Relaxed structures: Al8PAs5Sb2

One point defect at a time was put into Al8PAs5Sb2: Al vacancy (site 6 of 8); Al vacancy (site 7 of 8); Sb vacancy (site 2 of 2). The perfect cell has 64 atoms. Its lattice was held, and the atoms relaxed.

A neutral Al vacancy (site 6 of 8) in Al8PAs5Sb2 (Pm), 64-atom cell, relaxed in r2SCAN:
63
Lattice="6.6789 0 9.423 3.3307 -8.172 -9.4169 3.3307 8.172 -9.4169" pbc="T T T"
Al 6.466 -1.958 -15.113
Al 6.466 1.958 -15.113
Al 10.106 0 -13.937
Sb 7.372 0 -13.388
As 4.293 0 -11.952
Al 6.655 -4.081 -11.551
Al 6.655 4.081 -11.551
As 7.57 -1.965 -10.721
As 7.57 1.965 -10.721
Al 13.137 0 -9.577
P 10.76 0 -9.496
Sb 4.171 -2.009 -8.376
Al 6.826 -1.987 -8.354
Sb 4.171 2.009 -8.376
Al 6.826 1.987 -8.354
Sb 4.117 -6.171 -8.171
Sb 4.117 6.171 -8.171
Al 10.042 0 -7.182
As 7.578 -4.038 -7.095
As 7.585 0 -7.089
As 7.578 4.038 -7.095
Al 3.183 -2.033 -5.96
Al 3.183 2.033 -5.96
As 10.729 -2.044 -5.939
As 10.729 2.044 -5.939
Al 6.847 -4.07 -4.714
Al 6.848 0 -4.709
Al 6.847 4.07 -4.714
Sb 4.196 -4.06 -4.626
Sb 4.195 0 -4.627
Sb 4.196 4.06 -4.626
Al 10.009 -1.988 -3.551
Al 10.009 1.988 -3.551
As 7.613 -6.094 -3.479
As 7.546 -2.044 -3.483
As 7.546 2.044 -3.483
As 7.613 6.094 -3.479
As 10.851 -4.081 -2.407
As 10.851 4.081 -2.407
Al 3.293 0 -2.144
Al 6.679 -6.09 -1.161
Al 6.679 6.09 -1.161
As 4.19 -2.028 -1.054
Al 6.674 -2.033 -1.143
As 4.19 2.028 -1.054
Al 6.674 2.033 -1.143
Al 9.85 0 -0.346
Al 9.834 -4.109 -0.155
Al 9.834 4.109 -0.155
P 7.437 0 -0.053
P 7.454 -4.069 -0.05
P 7.454 4.069 -0.05
Al 3.444 -2.039 1.282
Al 3.444 2.039 1.282
Al 6.71 -4.09 2.241
Al 6.71 4.09 2.241
Al 6.674 0 2.267
As 4.182 0 2.486
As 7.428 -2.043 3.451
As 7.428 2.043 3.451
Al 6.739 -2.056 5.84
Al 6.739 2.056 5.84
As 7.508 0 7.013

A neutral Al vacancy (site 6 of 8) in Al8PAs5Sb2 (Pm), 64-atom cell, relaxed in PBEsol:
63
Lattice="6.6599 0 9.3952 3.3315 -8.1648 -9.3963 3.3315 8.1648 -9.3963" pbc="T T T"
Al 6.47 -1.931 -15.058
Al 6.47 1.931 -15.058
Al 10.088 0 -13.903
Sb 7.371 0 -13.292
As 4.375 0 -11.91
Al 6.654 -4.062 -11.517
Al 6.654 4.062 -11.517
As 7.544 -1.908 -10.738
As 7.544 1.908 -10.738
Al 13.116 0 -9.564
P 10.741 0 -9.489
Sb 4.164 -2.004 -8.368
Al 6.815 -1.976 -8.356
Sb 4.164 2.004 -8.368
Al 6.815 1.976 -8.356
Sb 4.109 -6.169 -8.142
Sb 4.109 6.169 -8.142
Al 10.036 0 -7.179
As 7.567 -4.022 -7.095
As 7.576 0 -7.081
As 7.567 4.022 -7.095
Al 3.181 -2.034 -5.951
Al 3.181 2.034 -5.951
As 10.712 -2.038 -5.927
As 10.712 2.038 -5.927
Al 6.844 -4.061 -4.712
Al 6.844 0 -4.702
Al 6.844 4.061 -4.712
Sb 4.195 -4.06 -4.614
Sb 4.194 0 -4.62
Sb 4.195 4.06 -4.614
As 7.605 -6.085 -3.477
As 7.542 -2.039 -3.473
Al 10.005 -1.967 -3.536
As 7.542 2.039 -3.473
Al 10.005 1.967 -3.536
As 7.605 6.085 -3.477
As 10.837 -4.073 -2.411
As 10.837 4.073 -2.411
Al 3.289 0 -2.139
Al 6.656 -6.088 -1.167
Al 6.656 6.088 -1.167
As 4.182 -2.032 -1.053
Al 6.661 -2.032 -1.142
As 4.182 2.032 -1.053
Al 6.661 2.032 -1.142
Al 9.821 0 -0.37
Al 9.811 -4.114 -0.162
Al 9.811 4.114 -0.162
P 7.432 -4.071 -0.061
P 7.418 0 -0.061
P 7.432 4.071 -0.061
Al 3.432 -2.038 1.282
Al 3.432 2.038 1.282
Al 6.698 -4.093 2.225
Al 6.698 4.093 2.225
Al 6.657 0 2.25
As 4.168 0 2.485
As 7.406 -2.043 3.43
As 7.406 2.043 3.43
Al 6.729 -2.057 5.819
Al 6.729 2.057 5.819
As 7.491 0 6.987

A neutral Al vacancy (site 7 of 8) in Al8PAs5Sb2 (Pm), 64-atom cell, spin-polarized, relaxed in r2SCAN:
63
Lattice="6.6789 0 9.423 3.3307 -8.172 -9.4169 3.3307 8.172 -9.4169" pbc="T T T"
Al 6.529 -2.043 -15.306
Al 6.514 2.037 -15.305
Sb 7.558 -0.005 -14.013
Al 6.519 4.079 -11.551
Al 6.63 -4.087 -11.544
Al 6.63 0 -11.544
Al 10.004 2.031 -10.567
As 7.519 -2.043 -10.467
Al 10.006 -2.043 -10.542
As 7.528 2.051 -10.494
P 10.77 0 -9.465
Sb 4.141 -6.144 -8.321
Sb 4.114 -2.043 -8.28
Sb 4.141 2.058 -8.321
Sb 4.133 6.129 -8.327
Al 6.794 2.038 -8.164
Al 6.781 -2.043 -8.135
Al 10.052 0.002 -7.159
As 7.587 -4.085 -7.007
As 7.587 -0.001 -7.007
As 7.584 4.083 -7.02
As 10.769 -2.043 -5.95
Al 3.183 2.049 -5.888
As 10.759 2.031 -5.936
Al 3.177 -2.043 -5.813
Al 6.899 4.073 -4.65
Sb 4.204 -4.102 -4.582
Al 6.85 -4.09 -4.648
Sb 4.204 0.016 -4.582
Al 6.85 0.004 -4.648
Sb 4.227 4.091 -4.596
Al 10.046 -2.043 -3.578
As 7.609 -6.117 -3.455
As 7.585 -2.043 -3.457
As 7.609 2.031 -3.455
Al 10.082 2.085 -3.532
As 7.537 6.129 -3.448
As 10.777 4.191 -2.53
As 10.847 -4.075 -2.418
As 10.847 -0.011 -2.418
Al 3.189 0.007 -2.134
As 4.172 -2.043 -1.094
Al 6.65 -2.043 -1.143
As 4.197 2.035 -1.077
Al 6.673 2.055 -1.15
Al 9.827 4.096 -0.307
Al 9.797 -4.092 -0.2
Al 9.797 0.006 -0.2
P 7.416 -4.093 -0.064
P 7.416 0.007 -0.064
P 7.439 4.086 -0.048
Al 3.457 -2.043 1.244
Al 3.463 2.048 1.252
Al 6.712 -4.105 2.254
Al 6.712 0.019 2.254
Al 6.722 4.084 2.258
As 4.253 0.003 2.397
As 7.458 -2.043 3.373
As 7.428 2.055 3.481
Al 3.568 0.013 4.766
Al 6.751 2.001 5.885
As 7.446 -0.105 6.887
Al 6.497 -0.01 9.11

A neutral Al vacancy (site 7 of 8) in Al8PAs5Sb2 (Pm), 64-atom cell, spin-polarized, relaxed in PBEsol (doubtful):
63
Lattice="6.6599 0 9.3952 3.3315 -8.1648 -9.3963 3.3315 8.1648 -9.3963" pbc="T T T"
Al 6.536 -2.041 -15.275
Al 6.511 2.034 -15.264
Sb 7.59 -0.009 -13.981
Al 6.639 -4.087 -11.519
Al 6.639 0.005 -11.519
Al 6.484 4.093 -11.539
As 7.538 -2.041 -10.457
Al 9.996 2.043 -10.546
As 7.515 2.071 -10.486
P 10.744 0.008 -9.451
Sb 4.141 -6.132 -8.305
Sb 4.124 -2.041 -8.265
Sb 4.141 2.05 -8.305
Sb 4.13 6.124 -8.322
Al 6.785 -2.041 -8.121
Al 6.791 2.052 -8.148
Al 10.045 0.019 -7.15
As 7.578 -4.088 -6.998
As 7.578 0.006 -6.998
As 7.595 4.085 -7.006
As 10.755 -2.041 -5.959
Al 3.006 -2.041 -5.862
Al 3.18 2.048 -5.868
As 10.736 2.061 -5.944
Sb 4.171 -4.05 -4.6
Al 6.826 -4.085 -4.644
Sb 4.171 -0.032 -4.6
Al 6.826 0.003 -4.644
Sb 4.259 4.091 -4.585
Al 6.945 4.117 -4.624
Al 10.04 -2.041 -3.589
As 7.59 -6.112 -3.457
As 7.576 -2.041 -3.461
As 7.59 2.03 -3.457
Al 10.067 2.099 -3.539
As 7.74 6.124 -3.415
As 10.705 4.245 -2.553
As 10.842 -4.08 -2.438
As 10.842 -0.002 -2.438
Al 3.152 -0.011 -2.143
Al 6.703 6.124 -1.159
As 4.16 -2.041 -1.103
Al 6.646 -2.041 -1.148
As 4.183 2.012 -1.09
Al 6.664 2.039 -1.15
Al 9.795 4.08 -0.308
Al 9.779 -4.081 -0.221
Al 9.779 -0.002 -0.221
P 7.405 -4.079 -0.069
P 7.405 -0.003 -0.069
P 7.413 4.074 -0.054
Al 3.452 -2.041 1.247
Al 3.459 2.031 1.248
Al 6.713 4.063 2.246
Al 6.745 -3.998 2.261
Al 6.745 -0.084 2.261
As 4.264 -0.002 2.39
As 7.404 2.021 3.452
As 7.256 -2.041 3.648
Al 3.613 -0.035 4.772
Al 6.736 1.984 5.857
As 7.374 -0.162 6.843
Al 6.464 0.002 9.088

A neutral Sb vacancy (site 2 of 2) in Al8PAs5Sb2 (Pm), 64-atom cell, spin-polarized, relaxed in r2SCAN:
63
Lattice="6.6789 0 9.423 3.3307 -8.172 -9.4169 3.3307 8.172 -9.4169" pbc="T T T"
Al 6.567 -1.394 -15.175
Al 6.567 1.394 -15.175
Al 6.622 -4.084 -11.628
Al 6.622 4.084 -11.628
Al 6.537 0 -11.38
As 7.553 -2.045 -10.534
As 7.553 2.045 -10.534
P 10.783 0 -9.451
Sb 4.129 -2.064 -8.322
Sb 4.129 2.064 -8.322
Sb 4.13 -6.183 -8.22
Al 6.772 -2.043 -8.176
Al 6.772 2.043 -8.176
Sb 4.13 6.183 -8.22
Al 10.004 0 -7.138
As 7.596 -4.078 -7.032
As 7.55 0 -7.033
As 7.596 4.078 -7.032
Al 3.213 -2.179 -5.863
As 10.82 -2.007 -5.946
As 10.82 2.007 -5.946
Al 3.213 2.179 -5.863
Sb 4.15 -4.399 -4.684
Al 6.799 -4.119 -4.672
Sb 4.171 0 -4.656
Al 6.817 0 -4.666
Al 6.799 4.119 -4.672
Sb 4.15 4.399 -4.684
Al 10.026 -2.083 -3.608
Al 10.026 2.083 -3.608
As 7.578 -6.153 -3.489
As 7.557 -2.059 -3.485
As 7.557 2.059 -3.485
As 7.578 6.153 -3.489
As 10.827 0 -2.471
As 10.823 -4.111 -2.399
As 10.823 4.111 -2.399
Al 3.307 0 -2.173
Al 6.72 -6.153 -1.156
Al 6.684 -2.056 -1.15
Al 6.684 2.056 -1.15
Al 6.72 6.153 -1.156
As 4.203 -2.057 -1.105
As 4.203 2.057 -1.105
Al 9.828 0 -0.169
P 7.429 -4.105 -0.052
Al 9.819 -4.141 -0.133
P 7.437 0 -0.067
P 7.429 4.105 -0.052
Al 9.819 4.141 -0.133
Al 3.452 -2.04 1.236
Al 3.452 2.04 1.236
Al 6.737 -4.122 2.266
Al 6.728 0 2.258
Al 6.737 4.122 2.266
As 4.256 0 2.395
As 7.452 -2.062 3.449
As 7.452 2.062 3.449
Al 3.378 0 4.739
Al 6.711 -2.032 5.815
Al 6.711 2.032 5.815
As 7.52 0 6.967
Al 6.53 0 9.214

A neutral Sb vacancy (site 2 of 2) in Al8PAs5Sb2 (Pm), 64-atom cell, spin-polarized, relaxed in PBEsol:
63
Lattice="6.6599 0 9.3952 3.3315 -8.1648 -9.3963 3.3315 8.1648 -9.3963" pbc="T T T"
Al 6.574 -1.387 -15.098
Al 6.574 1.387 -15.098
Al 9.999 0 -14.04
Al 6.621 -4.085 -11.598
Al 6.621 4.085 -11.598
Al 6.612 0 -11.543
As 7.547 -2.035 -10.537
As 7.547 2.035 -10.537
Al 13.169 0 -9.593
P 10.768 0 -9.435
Sb 4.128 -2.059 -8.313
Sb 4.128 2.059 -8.313
Sb 4.121 -6.18 -8.172
Al 6.765 -2.028 -8.181
Al 6.765 2.028 -8.181
Sb 4.121 6.18 -8.172
Al 10.001 0 -7.127
As 7.588 -4.062 -7.024
As 7.546 0 -7.022
As 7.588 4.062 -7.024
Al 3.21 -2.174 -5.856
As 10.816 -2.009 -5.937
As 10.816 2.009 -5.937
Al 3.21 2.174 -5.856
Sb 4.143 -4.392 -4.677
Al 6.788 -4.106 -4.668
Al 6.808 0 -4.659
Al 6.788 4.106 -4.668
Sb 4.143 4.392 -4.677
Sb 4.165 0 -4.645
Al 10.011 -2.079 -3.604
Al 10.011 2.079 -3.604
As 7.558 -6.145 -3.484
As 7.544 -2.055 -3.475
As 7.544 2.055 -3.475
As 7.558 6.145 -3.484
As 10.833 0 -2.493
As 10.803 -4.112 -2.396
As 10.803 4.112 -2.396
Al 3.302 0 -2.162
Al 6.703 -6.143 -1.153
Al 6.703 6.143 -1.153
As 4.195 -2.052 -1.095
Al 6.674 -2.051 -1.144
As 4.195 2.052 -1.095
Al 6.674 2.051 -1.144
Al 9.82 0 -0.197
P 7.411 -4.099 -0.057
Al 9.796 -4.143 -0.131
P 7.425 0 -0.072
P 7.411 4.099 -0.057
Al 9.796 4.143 -0.131
Al 3.439 -2.042 1.244
Al 3.439 2.042 1.244
Al 6.706 0 2.246
Al 6.727 -4.119 2.252
Al 6.727 4.119 2.252
As 4.225 0 2.411
As 7.429 -2.058 3.432
As 7.429 2.058 3.432
Al 6.694 -2.028 5.795
Al 6.694 2.028 5.795
As 7.5 0 6.951
